Relaxed structures: SnSiO4

Shear strain was applied to SnSiO4 between [001] and [010]. The strain is the decrease of the right angle between them, in hundredths of a radian. Indices refer to the conventional cell of the ordered crystal (Cmmm). On the tetragonal axes of the simpler crystal in which Si and Sn aren't told apart, [001] is of the type <001> and [010] is of the type <110>. Only the atoms relaxed in the strained cells.

SnSiO4 (Cmmm), relaxed in r2SCAN (VASP):
{"group": "Cmmm", "cell": {"a": 6.254, "b": 6.426, "c": 2.95}, "sites": [["O", "4h", 0.2198, 0, 0.5], ["O", "4i", 0, 0.3225, 0], ["Si", "2c", 0, 0.5, 0.5], ["Sn", "2a", 0, 0, 0]]}

SnSiO4 (Cmmm), relaxed in r2SCAN-L (VASP):
{"group": "Cmmm", "cell": {"a": 6.266, "b": 6.439, "c": 2.959}, "sites": [["O", "4h", 0.2198, 0, 0.5], ["O", "4i", 0, 0.3229, 0], ["Si", "2c", 0, 0.5, 0.5], ["Sn", "2a", 0, 0, 0]]}

SnSiO4 (Cmmm), +1.5% shear strain between [001] and [010], relaxed in r2SCAN (VASP):
{"group": "C2/m", "cell": {"a": 6.427, "b": 6.254, "c": 2.95, "beta": 90.86}, "sites": [["O", "4h", 0, 0.2198, 0.5], ["O", "4i", 0.1775, 0.5, 0.0003], ["Si", "2d", 0, 0.5, 0.5], ["Sn", "2a", 0, 0, 0]]}

SnSiO4 (Cmmm), +1.5% shear strain between [001] and [010], relaxed in PBEsol (VASP):
{"group": "C2/m", "cell": {"a": 6.437, "b": 6.275, "c": 2.957, "beta": 90.86}, "sites": [["O", "4h", 0, 0.2194, 0.5], ["O", "4i", 0.177, 0.5, 0.0008], ["Si", "2d", 0, 0.5, 0.5], ["Sn", "2a", 0, 0, 0]]}

SnSiO4 (Cmmm), +1.5% shear strain between [001] and [010], relaxed in r2SCAN-L (VASP):
{"group": "C2/m", "cell": {"a": 6.439, "b": 6.266, "c": 2.959, "beta": 90.86}, "sites": [["O", "4h", 0, 0.2198, 0.5], ["O", "4i", 0.1771, 0.5, 0.0003], ["Si", "2d", 0, 0.5, 0.5], ["Sn", "2a", 0, 0, 0]]}

SnSiO4 (Cmmm), +3% shear strain between [001] and [010], relaxed in r2SCAN (VASP):
{"group": "C2/m", "cell": {"a": 6.427, "b": 6.254, "c": 2.951, "beta": 91.72}, "sites": [["O", "4h", 0, 0.2198, 0.5], ["O", "4i", 0.1776, 0.5, 0.0006], ["Si", "2d", 0, 0.5, 0.5], ["Sn", "2a", 0, 0, 0]]}

SnSiO4 (Cmmm), +3% shear strain between [001] and [010], relaxed in PBEsol (VASP):
{"group": "C2/m", "cell": {"a": 6.438, "b": 6.275, "c": 2.957, "beta": 91.72}, "sites": [["O", "4h", 0, 0.2194, 0.5], ["O", "4i", 0.1771, 0.5, 0.0016], ["Si", "2d", 0, 0.5, 0.5], ["Sn", "2a", 0, 0, 0]]}

SnSiO4 (Cmmm), +3% shear strain between [001] and [010], relaxed in r2SCAN-L (VASP):
{"group": "C2/m", "cell": {"a": 6.439, "b": 6.266, "c": 2.959, "beta": 91.72}, "sites": [["O", "4h", 0, 0.2198, 0.5], ["O", "4i", 0.1772, 0.5, 0.0006], ["Si", "2d", 0, 0.5, 0.5], ["Sn", "2a", 0, 0, 0]]}

SnSiO4 (Cmmm), +4.5% shear strain between [001] and [010], relaxed in r2SCAN (VASP):
{"group": "C2/m", "cell": {"a": 6.428, "b": 6.254, "c": 2.951, "beta": 92.58}, "sites": [["O", "4h", 0, 0.2198, 0.5], ["O", "4i", 0.1777, 0.5, 0.001], ["Si", "2d", 0, 0.5, 0.5], ["Sn", "2a", 0, 0, 0]]}

SnSiO4 (Cmmm), +4.5% shear strain between [001] and [010], relaxed in PBEsol (VASP):
{"group": "C2/m", "cell": {"a": 6.439, "b": 6.275, "c": 2.957, "beta": 92.58}, "sites": [["O", "4h", 0, 0.2194, 0.5], ["O", "4i", 0.1772, 0.5, 0.0024], ["Si", "2d", 0, 0.5, 0.5], ["Sn", "2a", 0, 0, 0]]}

SnSiO4 (Cmmm), +4.5% shear strain between [001] and [010], relaxed in r2SCAN-L (VASP):
{"group": "C2/m", "cell": {"a": 6.44, "b": 6.266, "c": 2.96, "beta": 92.58}, "sites": [["O", "4h", 0, 0.2198, 0.5], ["O", "4i", 0.1773, 0.5, 0.001], ["Si", "2d", 0, 0.5, 0.5], ["Sn", "2a", 0, 0, 0]]}
